Relaxed structures: BaSO4

Films of BaSO4 with (100) faces were cut to different thicknesses. Each has the bulk's composition, and bare surfaces. The in-plane lattice was held at the bulk's, and all atoms relaxed.

The (100) surface of BaSO4 (Pnma), 4.4 Å film, relaxed in HSE06:
12
Lattice="5.4996 0 0 0 7.2105 0 0 0 16.2876" pbc="T T F"
O 1.375 4.185 6.193
O 0.182 6.187 6.927
O 2.568 6.187 6.927
S 1.375 5.326 7.1
Ba 1.375 1.648 7.268
O 4.125 2.395 7.777
O 1.375 4.816 8.51
Ba 4.125 5.562 9.02
S 4.125 1.884 9.188
O 2.931 1.024 9.36
O 5.318 1.024 9.36
O 4.125 3.026 10.095

The (100) surface of BaSO4 (Pnma), 4.4 Å film, relaxed in PBEsol:
12
Lattice="5.4195 0 0 0 7.1331 0 0 0 16.2876" pbc="T T F"
O 1.355 4.134 6.145
O 0.152 6.146 6.92
O 2.558 6.146 6.92
S 1.355 5.271 7.078
Ba 1.355 1.643 7.282
O 4.065 2.406 7.792
O 1.355 4.727 8.496
Ba 4.065 5.49 9.005
S 4.065 1.863 9.21
O 2.861 0.987 9.368
O 5.268 0.987 9.368
O 4.065 2.999 10.143

The (100) surface of BaSO4 (Pnma), 4.4 Å film, relaxed in r2SCAN:
12
Lattice="5.4504 0 0 0 7.1809 0 0 0 16.2876" pbc="T T F"
O 1.363 4.191 6.119
O 0.165 6.176 6.923
O 2.56 6.176 6.923
S 1.363 5.306 7.065
Ba 1.363 1.673 7.262
O 4.088 2.442 7.821
O 1.363 4.739 8.467
Ba 4.088 5.508 9.026
S 4.088 1.875 9.222
O 2.89 1.005 9.365
O 5.285 1.005 9.365
O 4.088 2.99 10.169

The (100) surface of BaSO4 (Pnma), 4.4 Å film, relaxed in r2SCAN+D3(BJ)-ATM:
12
Lattice="5.4252 0 0 0 7.1496 0 0 0 16.2876" pbc="T T F"
O 1.356 4.175 6.102
O 0.159 6.153 6.922
O 2.554 6.153 6.922
S 1.356 5.283 7.057
Ba 1.356 1.67 7.257
O 4.069 2.447 7.834
O 1.356 4.703 8.454
Ba 4.069 5.479 9.031
S 4.069 1.867 9.231
O 2.871 0.996 9.366
O 5.266 0.996 9.366
O 4.069 2.975 10.186

The (100) surface of BaSO4 (Pnma), 8.8 Å film, relaxed in HSE06:
24
Lattice="5.4996 0 0 0 7.2105 0 0 0 20.7101" pbc="T T F"
O 1.375 4.104 6.231
Ba 1.375 1.453 6.87
O 0.185 6.107 6.963
O 2.565 6.107 6.963
S 1.375 5.237 7.156
O 4.125 2.24 7.333
O 1.375 4.74 8.555
S 4.125 1.972 8.783
O 2.913 1.173 9.105
O 5.336 1.173 9.105
Ba 4.125 5.773 9.258
O 4.125 3.183 9.587
O 1.375 6.789 11.124
Ba 1.375 2.168 11.452
O 0.164 4.779 11.605
O 2.586 4.779 11.605
S 1.375 5.577 11.927
O 4.125 1.134 12.155
O 1.375 5.846 13.377
S 4.125 1.632 13.554
O 2.934 2.501 13.747
O 5.315 2.501 13.747
Ba 4.125 5.058 13.84
O 4.125 0.499 14.479

The (100) surface of BaSO4 (Pnma), 8.8 Å film, relaxed in PBEsol:
24
Lattice="5.4195 0 0 0 7.1331 0 0 0 20.7101" pbc="T T F"
O 1.355 4.076 6.152
Ba 1.355 1.478 6.931
O 0.155 6.064 6.985
O 2.555 6.064 6.985
S 1.355 5.175 7.138
O 4.065 2.311 7.408
O 1.355 4.596 8.526
S 4.065 1.956 8.856
O 2.843 1.131 9.137
O 5.286 1.131 9.137
Ba 4.065 5.69 9.249
O 4.065 3.127 9.741
O 1.355 6.693 10.969
Ba 1.355 2.123 11.461
O 0.134 4.698 11.573
O 2.576 4.698 11.573
S 1.355 5.523 11.854
O 4.065 1.03 12.184
O 1.355 5.878 13.302
S 4.065 1.608 13.572
O 2.864 2.498 13.725
O 5.265 2.498 13.725
Ba 4.065 5.044 13.779
O 4.065 0.509 14.558

The (100) surface of BaSO4 (Pnma), 8.8 Å film, relaxed in r2SCAN:
24
Lattice="5.4504 0 0 0 7.1809 0 0 0 20.7101" pbc="T T F"
O 1.363 4.152 6.058
Ba 1.363 1.554 6.922
O 0.169 6.087 6.983
O 2.556 6.087 6.983
S 1.363 5.198 7.09
O 4.088 2.419 7.479
O 1.363 4.542 8.438
S 4.088 1.977 8.895
O 2.874 1.142 9.127
O 5.301 1.142 9.127
Ba 4.088 5.691 9.238
O 4.088 3.094 9.838
O 1.363 6.685 10.872
Ba 1.363 2.101 11.472
O 0.149 4.733 11.583
O 2.576 4.733 11.583
S 1.363 5.567 11.815
O 4.088 0.951 12.272
O 1.363 6.009 13.231
S 4.088 1.608 13.62
O 2.894 2.497 13.727
O 5.281 2.497 13.727
Ba 4.088 5.144 13.788
O 4.088 0.562 14.652

The (100) surface of BaSO4 (Pnma), 8.8 Å film, relaxed in r2SCAN+D3(BJ)-ATM:
24
Lattice="5.4252 0 0 0 7.1496 0 0 0 20.7101" pbc="T T F"
O 1.356 4.137 6.048
Ba 1.356 1.555 6.929
O 0.164 6.058 6.999
O 2.549 6.058 6.999
S 1.356 5.169 7.094
O 4.069 2.445 7.505
O 1.356 4.492 8.433
S 4.069 1.975 8.912
O 2.857 1.136 9.129
O 5.281 1.136 9.129
Ba 4.069 5.663 9.251
O 4.069 3.073 9.878
O 1.356 6.647 10.832
Ba 1.356 2.089 11.459
O 0.144 4.711 11.581
O 2.568 4.711 11.581
S 1.356 5.55 11.798
O 4.069 0.917 12.277
O 1.356 6.02 13.205
S 4.069 1.594 13.616
O 2.877 2.484 13.712
O 5.261 2.484 13.712
Ba 4.069 5.13 13.781
O 4.069 0.562 14.662

The (100) surface of BaSO4 (Pnma), 13.3 Å film, relaxed in HSE06:
36
Lattice="5.4996 0 0 0 7.2105 0 0 0 25.1325" pbc="T T F"
Ba 1.375 1.122 6.714
O 1.375 3.812 6.725
O 4.125 2.029 6.981
O 0.186 5.881 7.222
O 2.563 5.881 7.222
S 1.375 5.04 7.521
S 4.125 2.011 8.452
O 2.914 1.261 8.894
O 5.335 1.261 8.894
O 1.375 4.716 8.967
O 4.125 3.32 9.08
Ba 4.125 5.946 9.599
Ba 1.375 2.453 10.948
O 1.375 6.936 11.23
O 4.125 1.149 11.624
O 0.169 4.921 11.775
O 2.581 4.921 11.775
S 1.375 5.745 12.078
S 4.125 1.465 13.054
O 2.919 2.29 13.358
O 5.331 2.29 13.358
O 1.375 6.062 13.509
O 4.125 0.275 13.902
Ba 4.125 4.758 14.184
Ba 1.375 1.264 15.533
O 1.375 3.891 16.052
O 4.125 2.495 16.165
O 0.164 5.95 16.239
O 2.585 5.95 16.239
S 1.375 5.199 16.681
S 4.125 2.171 17.612
O 2.936 1.329 17.91
O 5.313 1.329 17.91
O 1.375 5.182 18.151
O 4.125 3.399 18.408
Ba 4.125 6.089 18.419

The (100) surface of BaSO4 (Pnma), 13.3 Å film, relaxed in PBEsol:
36
Lattice="5.4195 0 0 0 7.1331 0 0 0 25.1325" pbc="T T F"
Ba 1.355 1.068 6.745
O 1.355 3.707 6.858
O 4.065 1.987 6.974
O 0.154 5.81 7.284
O 2.556 5.81 7.284
S 1.355 4.974 7.615
S 4.065 1.995 8.459
O 2.843 1.24 8.917
O 5.286 1.24 8.917
O 4.065 3.321 9.081
O 1.355 4.703 9.089
Ba 4.065 5.918 9.669
Ba 1.355 2.46 10.937
O 1.355 6.902 11.28
O 4.065 1.148 11.561
O 0.137 4.862 11.805
O 2.572 4.862 11.805
S 1.355 5.691 12.12
S 4.065 1.442 13.012
O 2.847 2.271 13.328
O 5.282 2.271 13.328
O 1.355 5.985 13.572
O 4.065 0.231 13.853
Ba 4.065 4.673 14.195
Ba 1.355 1.215 15.463
O 4.065 2.43 16.044
O 1.355 3.812 16.052
O 0.134 5.893 16.216
O 2.576 5.893 16.216
S 1.355 5.138 16.673
S 4.065 2.159 17.518
O 2.864 1.323 17.848
O 5.265 1.323 17.848
O 1.355 5.146 18.158
O 4.065 3.426 18.275
Ba 4.065 6.065 18.387

The (100) surface of BaSO4 (Pnma), 13.3 Å film, relaxed in r2SCAN:
36
Lattice="5.4504 0 0 0 7.1809 0 0 0 25.1325" pbc="T T F"
Ba 1.363 1.087 6.693
O 1.363 3.745 6.846
O 4.088 2.028 6.961
O 0.167 5.839 7.257
O 2.558 5.839 7.257
S 1.363 5.012 7.591
S 4.088 2.012 8.439
O 2.873 1.257 8.883
O 5.303 1.257 8.883
O 4.088 3.325 9.073
O 1.363 4.747 9.058
Ba 4.088 5.963 9.667
Ba 1.363 2.481 10.914
O 1.363 6.937 11.283
O 4.088 1.142 11.566
O 0.152 4.91 11.815
O 2.573 4.91 11.815
S 1.363 5.735 12.125
S 4.088 1.446 13.007
O 2.877 2.271 13.317
O 5.299 2.271 13.317
O 1.363 6.039 13.567
O 4.088 0.244 13.849
Ba 4.088 4.7 14.218
Ba 1.363 1.218 15.466
O 4.088 2.433 16.074
O 1.363 3.856 16.06
O 0.148 5.924 16.25
O 2.578 5.924 16.25
S 1.363 5.168 16.694
S 4.088 2.169 17.542
O 2.892 1.342 17.876
O 5.283 1.342 17.876
O 1.363 5.153 18.171
O 4.088 3.436 18.287
Ba 4.088 6.094 18.44

The (100) surface of BaSO4 (Pnma), 13.3 Å film, relaxed in r2SCAN+D3(BJ)-ATM:
36
Lattice="5.4252 0 0 0 7.1496 0 0 0 25.1325" pbc="T T F"
Ba 1.356 1.076 6.696
O 1.356 3.717 6.873
O 4.069 2.031 6.973
O 0.161 5.81 7.271
O 2.552 5.81 7.271
S 1.356 4.987 7.61
S 4.069 2.006 8.449
O 2.855 1.248 8.889
O 5.283 1.248 8.889
O 4.069 3.314 9.094
O 1.356 4.733 9.079
Ba 4.069 5.944 9.688
Ba 1.356 2.477 10.911
O 1.356 6.913 11.287
O 4.069 1.128 11.559
O 0.146 4.889 11.826
O 2.566 4.889 11.826
S 1.356 5.714 12.133
S 4.069 1.435 13
O 2.859 2.261 13.307
O 5.279 2.261 13.307
O 1.356 6.022 13.573
O 4.069 0.237 13.845
Ba 4.069 4.672 14.222
Ba 1.356 1.205 15.444
O 1.356 3.835 16.039
O 4.069 2.417 16.054
O 0.142 5.901 16.243
O 2.571 5.901 16.243
S 1.356 5.143 16.683
S 4.069 2.162 17.522
O 2.873 1.339 17.861
O 5.265 1.339 17.861
O 1.356 5.118 18.16
O 4.069 3.432 18.259
Ba 4.069 6.074 18.436
